Relaxed structures: La5Zn2Sn

In La5Zn2Sn, one Zn atom in 8 was replaced by Cu or In. All runs used one cell of 32 atoms, in which the atoms and the lattice relaxed.

La5Zn2Sn (I4/mcm), relaxed in r2SCAN+D3(BJ):
{"group": "I4/mcm", "cell": {"a": 8.563, "c": 13.126}, "sites": [["La", "4c", 0, 0, 0], ["La", "16l", 0.1573, 0.3427, 0.1468], ["Sn", "4a", 0, 0, 0.25], ["Zn", "8h", 0.1375, 0.3625, 0.5]]}

La5Zn2Sn (I4/mcm), relaxed in HSE06:
{"group": "I4/mcm", "cell": {"a": 8.657, "c": 13.312}, "sites": [["La", "4c", 0, 0, 0], ["La", "16l", 0.1578, 0.3422, 0.1469], ["Sn", "4a", 0, 0, 0.25], ["Zn", "8h", 0.136, 0.364, 0.5]]}

Cu substituting for Zn in La5Zn2Sn (I4/mcm), 1 in 8, relaxed in r2SCAN:
{"group": "Amm2", "cell": {"a": 13.268, "b": 12.215, "c": 12.1}, "sites": [["Cu", "2a", 0, 0, 0.3692], ["La", "4c", 0.1428, 0, 0.1653], ["La", "4c", 0.1456, 0, 0.8436], ["La", "4c", 0.3529, 0, 0.6585], ["La", "4c", 0.3576, 0, 0.3445], ["La", "4d", 0, 0.2425, 0.7392], ["La", "4e", 0.5, 0.2483, 0.7558], ["La", "8f", 0.1452, 0.1541, 0.4912], ["La", "8f", 0.3521, 0.1563, 0.0036], ["Sn", "8f", 0.2497, 0.2488, 0.7494], ["Zn", "2a", 0, 0, 0.6303], ["Zn", "2b", 0.5, 0, 0.1377], ["Zn", "2b", 0.5, 0, 0.8665], ["Zn", "4d", 0, 0.1378, 0.9992], ["Zn", "4e", 0.5, 0.1405, 0.5037]]}

Cu substituting for Zn in La5Zn2Sn (I4/mcm), 1 in 8, relaxed in PBEsol:
{"group": "Amm2", "cell": {"a": 13.012, "b": 11.961, "c": 11.865}, "sites": [["Cu", "2a", 0, 0, 0.3741], ["La", "4c", 0.1436, 0, 0.167], ["La", "4c", 0.147, 0, 0.8396], ["La", "4c", 0.3519, 0, 0.6606], ["La", "4c", 0.3562, 0, 0.3423], ["La", "4d", 0, 0.247, 0.7411], ["La", "4e", 0.5, 0.2498, 0.755], ["La", "8f", 0.1461, 0.1558, 0.4931], ["La", "8f", 0.3493, 0.158, 0.0022], ["Sn", "8f", 0.2498, 0.2491, 0.749], ["Zn", "2a", 0, 0, 0.63], ["Zn", "2b", 0.5, 0, 0.1332], ["Zn", "2b", 0.5, 0, 0.8693], ["Zn", "4d", 0, 0.1346, 0.9987], ["Zn", "4e", 0.5, 0.1384, 0.5038]]}

Cu substituting for Zn in La5Zn2Sn (I4/mcm), 1 in 8, relaxed in r2SCAN+D3(BJ):
{"group": "Amm2", "cell": {"a": 13.157, "b": 12.114, "c": 12.014}, "sites": [["Cu", "2a", 0, 0, 0.3699], ["La", "4c", 0.1434, 0, 0.1652], ["La", "4c", 0.1463, 0, 0.8427], ["La", "4c", 0.3525, 0, 0.6587], ["La", "4c", 0.3567, 0, 0.3438], ["La", "4d", 0, 0.244, 0.7403], ["La", "4e", 0.5, 0.2486, 0.7554], ["La", "8f", 0.1458, 0.1543, 0.4923], ["La", "8f", 0.3509, 0.1566, 0.003], ["Sn", "8f", 0.2497, 0.249, 0.7492], ["Zn", "2a", 0, 0, 0.6312], ["Zn", "2b", 0.5, 0, 0.1366], ["Zn", "2b", 0.5, 0, 0.8668], ["Zn", "4d", 0, 0.1373, 0.999], ["Zn", "4e", 0.5, 0.1402, 0.5035]]}

Cu substituting for Zn in La5Zn2Sn (I4/mcm), 1 in 8, relaxed in HSE06:
{"group": "Amm2", "cell": {"a": 13.331, "b": 12.239, "c": 12.185}, "sites": [["Cu", "2a", 0, 0, 0.3692], ["La", "4c", 0.1441, 0, 0.1669], ["La", "4c", 0.1471, 0, 0.844], ["La", "4c", 0.3516, 0, 0.66], ["La", "4c", 0.3579, 0, 0.3443], ["La", "4d", 0, 0.2379, 0.7357], ["La", "4e", 0.5, 0.2483, 0.7576], ["La", "8f", 0.1462, 0.1558, 0.4888], ["La", "8f", 0.3524, 0.1572, 0.0048], ["Sn", "8f", 0.2496, 0.2485, 0.7495], ["Zn", "2a", 0, 0, 0.626], ["Zn", "2b", 0.5, 0, 0.1376], ["Zn", "2b", 0.5, 0, 0.8683], ["Zn", "4d", 0, 0.1351, 0.9995], ["Zn", "4e", 0.5, 0.1379, 0.5052]]}

In substituting for Zn in La5Zn2Sn (I4/mcm), 1 in 8, relaxed in r2SCAN:
{"group": "Amm2", "cell": {"a": 13.308, "b": 12.204, "c": 12.248}, "sites": [["In", "2a", 0, 0, 0.3728], ["La", "4c", 0.1489, 0, 0.8407], ["La", "4c", 0.1511, 0, 0.1591], ["La", "4c", 0.3562, 0, 0.6572], ["La", "4c", 0.3568, 0, 0.3458], ["La", "4d", 0, 0.2396, 0.7507], ["La", "4e", 0.5, 0.2478, 0.247], ["La", "8f", 0.1558, 0.1695, 0.5019], ["La", "8f", 0.3588, 0.1547, 0.9975], ["Sn", "8f", 0.2509, 0.2489, 0.2508], ["Zn", "2a", 0, 0, 0.6229], ["Zn", "2b", 0.5, 0, 0.1414], ["Zn", "2b", 0.5, 0, 0.8562], ["Zn", "4d", 0, 0.1304, 0.002], ["Zn", "4e", 0.5, 0.1395, 0.5004]]}

In substituting for Zn in La5Zn2Sn (I4/mcm), 1 in 8, relaxed in PBEsol:
{"group": "Amm2", "cell": {"a": 13.078, "b": 11.919, "c": 11.974}, "sites": [["In", "2a", 0, 0, 0.3777], ["La", "4c", 0.1448, 0, 0.8394], ["La", "4c", 0.1489, 0, 0.1611], ["La", "4c", 0.3548, 0, 0.6623], ["La", "4c", 0.3561, 0, 0.3403], ["La", "4d", 0, 0.2357, 0.7496], ["La", "4e", 0.5, 0.2479, 0.2466], ["La", "8f", 0.1645, 0.1685, 0.501], ["La", "8f", 0.3534, 0.1576, 0.9982], ["Sn", "8f", 0.2507, 0.2488, 0.2509], ["Zn", "2a", 0, 0, 0.6171], ["Zn", "2b", 0.5, 0, 0.1329], ["Zn", "2b", 0.5, 0, 0.8646], ["Zn", "4d", 0, 0.1364, 0.0036], ["Zn", "4e", 0.5, 0.1355, 0.5008]]}

In substituting for Zn in La5Zn2Sn (I4/mcm), 1 in 8, relaxed in r2SCAN+D3(BJ):
{"group": "Amm2", "cell": {"a": 13.205, "b": 12.079, "c": 12.174}, "sites": [["In", "2a", 0, 0, 0.3719], ["La", "4c", 0.1505, 0, 0.8413], ["La", "4c", 0.1521, 0, 0.1603], ["La", "4c", 0.3543, 0, 0.6578], ["La", "4c", 0.3557, 0, 0.3457], ["La", "4d", 0, 0.2333, 0.7491], ["La", "4e", 0.5, 0.2482, 0.2485], ["La", "8f", 0.1567, 0.171, 0.5004], ["La", "8f", 0.3587, 0.1553, 0.9986], ["Sn", "8f", 0.2508, 0.2489, 0.2504], ["Zn", "2a", 0, 0, 0.6191], ["Zn", "2b", 0.5, 0, 0.1423], ["Zn", "2b", 0.5, 0, 0.8562], ["Zn", "4d", 0, 0.1292, 0.0026], ["Zn", "4e", 0.5, 0.1378, 0.5012]]}

In substituting for Zn in La5Zn2Sn (I4/mcm), 1 in 8, relaxed in HSE06:
{"group": "Amm2", "cell": {"a": 13.367, "b": 12.259, "c": 12.286}, "sites": [["In", "2a", 0, 0, 0.3731], ["La", "4c", 0.1497, 0, 0.8407], ["La", "4c", 0.1521, 0, 0.1601], ["La", "4c", 0.3559, 0, 0.6581], ["La", "4c", 0.3564, 0, 0.3455], ["La", "4d", 0, 0.2427, 0.7524], ["La", "4e", 0.5, 0.2464, 0.2458], ["La", "8f", 0.1551, 0.169, 0.5024], ["La", "8f", 0.3585, 0.1558, 0.9962], ["Sn", "8f", 0.2509, 0.249, 0.2506], ["Zn", "2a", 0, 0, 0.6239], ["Zn", "2b", 0.5, 0, 0.1385], ["Zn", "2b", 0.5, 0, 0.8569], ["Zn", "4d", 0, 0.129, 0.0024], ["Zn", "4e", 0.5, 0.138, 0.5004]]}
